Relaxed structures: Sc3Ni2Hg

In Sc3Ni2Hg, every Hg atom was replaced by Al or Cd. Each began in the structure of Sc3Ni2Hg, and the atoms and the lattice relaxed within its symmetry.

Sc3Ni2Hg (P4/mmm), relaxed in r2SCAN (our DFT code):
{"group": "P4/mmm", "cell": {"a": 3.215, "c": 10.146}, "sites": [["Hg", "1d", 0.5, 0.5, 0.5], ["Ni", "2h", 0.5, 0.5, 0.1538], ["Sc", "1a", 0, 0, 0], ["Sc", "2g", 0, 0, 0.3024]]}

Sc3Ni2Hg (P4/mmm), relaxed in PBEsol (our DFT code):
{"group": "P4/mmm", "cell": {"a": 3.184, "c": 10.094}, "sites": [["Hg", "1d", 0.5, 0.5, 0.5], ["Ni", "2h", 0.5, 0.5, 0.1539], ["Sc", "1a", 0, 0, 0], ["Sc", "2g", 0, 0, 0.3021]]}

Sc3Ni2Hg (P4/mmm), relaxed in LDA (VASP):
{"group": "P4/mmm", "cell": {"a": 3.144, "c": 10.015}, "sites": [["Hg", "1d", 0.5, 0.5, 0.5], ["Ni", "2h", 0.5, 0.5, 0.1532], ["Sc", "1a", 0, 0, 0], ["Sc", "2g", 0, 0, 0.3012]]}

Sc3Ni2Hg (P4/mmm), relaxed in MS1 (VASP):
{"group": "P4/mmm", "cell": {"a": 3.228, "c": 10.12}, "sites": [["Hg", "1d", 0.5, 0.5, 0.5], ["Ni", "2h", 0.5, 0.5, 0.1559], ["Sc", "1a", 0, 0, 0], ["Sc", "2g", 0, 0, 0.305]]}

Sc3Ni2Hg (P4/mmm), relaxed in HSE06 (our DFT code):
{"group": "P4/mmm", "cell": {"a": 3.175, "c": 10.488}, "sites": [["Hg", "1d", 0.5, 0.5, 0.5], ["Ni", "2h", 0.5, 0.5, 0.154], ["Sc", "1a", 0, 0, 0], ["Sc", "2g", 0, 0, 0.2982]]}

Sc3Ni2Hg (P4/mmm), relaxed in HSEsol (our DFT code):
{"group": "P4/mmm", "cell": {"a": 3.14, "c": 10.381}, "sites": [["Hg", "1d", 0.5, 0.5, 0.5], ["Ni", "2h", 0.5, 0.5, 0.1537], ["Sc", "1a", 0, 0, 0], ["Sc", "2g", 0, 0, 0.2983]]}

Sc3Ni2Al (P4/mmm), relaxed in PBEsol (our DFT code):
{"group": "P4/mmm", "cell": {"a": 3.158, "c": 9.941}, "sites": [["Al", "1d", 0.5, 0.5, 0.5], ["Ni", "2h", 0.5, 0.5, 0.1593], ["Sc", "1a", 0, 0, 0], ["Sc", "2g", 0, 0, 0.308]]}

Sc3Ni2Al (P4/mmm), relaxed in HSE06 (our DFT code):
{"group": "P4/mmm", "cell": {"a": 3.187, "c": 10.041}, "sites": [["Al", "1d", 0.5, 0.5, 0.5], ["Ni", "2h", 0.5, 0.5, 0.1618], ["Sc", "1a", 0, 0, 0], ["Sc", "2g", 0, 0, 0.3101]]}

Sc3Ni2Cd (P4/mmm), relaxed in PBEsol (our DFT code):
{"group": "P4/mmm", "cell": {"a": 3.168, "c": 10.268}, "sites": [["Cd", "1d", 0.5, 0.5, 0.5], ["Ni", "2h", 0.5, 0.5, 0.1526], ["Sc", "1a", 0, 0, 0], ["Sc", "2g", 0, 0, 0.2973]]}

Sc3Ni2Cd (P4/mmm), relaxed in LDA (VASP):
{"group": "P4/mmm", "cell": {"a": 3.131, "c": 10.134}, "sites": [["Cd", "1d", 0.5, 0.5, 0.5], ["Ni", "2h", 0.5, 0.5, 0.1524], ["Sc", "1a", 0, 0, 0], ["Sc", "2g", 0, 0, 0.2975]]}

Sc3Ni2Cd (P4/mmm), relaxed in MS1 (VASP):
{"group": "P4/mmm", "cell": {"a": 3.217, "c": 10.291}, "sites": [["Cd", "1d", 0.5, 0.5, 0.5], ["Ni", "2h", 0.5, 0.5, 0.153], ["Sc", "1a", 0, 0, 0], ["Sc", "2g", 0, 0, 0.2998]]}

Sc3Ni2Cd (P4/mmm), relaxed in HSE06 (our DFT code):
{"group": "P4/mmm", "cell": {"a": 3.173, "c": 10.638}, "sites": [["Cd", "1d", 0.5, 0.5, 0.5], ["Ni", "2h", 0.5, 0.5, 0.1519], ["Sc", "1a", 0, 0, 0], ["Sc", "2g", 0, 0, 0.2925]]}

Sc3Ni2Cd (P4/mmm), relaxed in HSEsol (our DFT code):
{"group": "P4/mmm", "cell": {"a": 3.138, "c": 10.517}, "sites": [["Cd", "1d", 0.5, 0.5, 0.5], ["Ni", "2h", 0.5, 0.5, 0.1518], ["Sc", "1a", 0, 0, 0], ["Sc", "2g", 0, 0, 0.2931]]}
